Computed properties of GeSi13 (R3)

The starting structure is that of Si (Fd-3m), with 1/14 of the Si replaced by Ge in one ordered arrangement.

r2SCAN: meta-GGA DFT (our DFT code), gave the structure
HSE03: hybrid DFT (VASP), at the r2SCAN geometry
PBEsol: plane-wave DFT (our DFT code), relaxed for itself

Computing times, on virtual CPUs of a shared Intel Xeon (Granite Rapids) server
Method | k-points | One run
r2SCAN (our DFT code) | 4×4×4 | 75 s on 1 CPU
r2SCAN (VASP) | 4×4×4 | not given
PBEsol (our DFT code) | 4×4×4 | 60 s on 1 CPU
SCAN (VASP) | 4×4×4 | not given
HSE03 (VASP) | 2×2×2 | not given
One run is the wall time to compute the 14-atom cell from scratch, at fixed geometry with those k-points, plus any analysis of its bands, orbitals and charges, which differs between methods.

{"space_group": "R3 (No. 146, hexagonal axes)", "abc_angstrom": [10.211, 10.211, 9.453], "angles": [90, 90, 120], "sites": [["Si", "3a", 0, 0, 0.2465], ["Si", "9b", 0.4285, 0.286, 0.2495], ["Si", "9b", 0.1906, 0.2379, 0.1658], ["Si", "9b", 0.1405, 0.4251, 0.2516], ["Si", "9b", 0.4759, 0.0953, 0.1675], ["Ge", "3a", 0, 0, 0.5002]]}

Property | Method and value
Band gap (eV) | r2SCAN gives 0.76, HSE03 gives 0.99, PBEsol gives 0.46
Formation energy (eV/atom) | r2SCAN gives 0.002, PBEsol gives 0.002
Volume per atom (Å³) | r2SCAN gives 20.32, PBEsol gives 20.21
Mean static permittivity | PBEsol gives 13.5
Bulk modulus (GPa) | r2SCAN gives 95, PBEsol gives 92

In r2SCAN the gap is indirect; the valence edge is mainly Si p; the conduction edge is mainly Si p and Si s. The tight-binding model GFN1-xTB disagrees on the volume per atom, giving 22.16 Å³.

At 0 K, PBEsol finds no imaginary vibration at the zone centre.